Crystal record: CuGaAl4O8 (F-43m)

The starting structure is that of ZnAl2O4 (Fd-3m), with Zn replaced by equal parts of Cu and Ga in one ordered arrangement.

Method
The geometry is from LDA (VASP, 520 eV cutoff) under symmetry constraints. Single-point runs followed with r2SCAN (VASP). Values from the machine-learned potential MACE-MPA-0 follow a separate relaxation.

Computing times, on virtual CPUs of a shared server
Method | k-points | One run
LDA (VASP) | 6×6×6 | 88 s on 1 CPU
r2SCAN (VASP) | 6×6×6 | 5.7 min on 2 CPUs
MACE-MPA-0 | n/a | under 1 s on 1 CPU
One run is the wall time to compute the 14-atom cell from scratch, at fixed geometry with those k-points, plus any analysis of its bands, orbitals and charges, which differs between methods.

Structure
The crystal is cubic (F-43m). Its primitive cell in extended XYZ format, in Å:
14
Lattice="0 4.0056 4.0056 4.0056 0 4.0056 4.0056 4.0056 0" pbc="T T T"
O 0.88 3.125 3.125
O 5.099 5.099 5.099
O 2.912 5.099 2.912
O 2.912 2.912 5.099
O 3.125 0.88 3.125
O 3.125 3.125 0.88
O 5.099 2.912 2.912
O 0.88 0.88 0.88
Al 4.976 7.04 4.976
Al 4.976 4.976 7.04
Al 7.04 7.04 7.04
Al 7.04 4.976 4.976
Cu 2.003 2.003 2.003
Ga 4.006 4.006 4.006

Properties
Property | LDA | MACE-MPA-0 | r2SCAN
Band gap (eV) | 0.07 | n/a | 0.31
Formation energy (eV/atom) | −2.894 | −2.613 | n/a
Volume per atom (Å³) | 9.18 | 9.73 | n/a
Bulk modulus (GPa) | n/a | 195 | n/a

The LDA gap is so narrow that the bands may be crossed or inverted.

Stability
At 0 K, MACE-MPA-0 finds no imaginary vibration at the zone centre.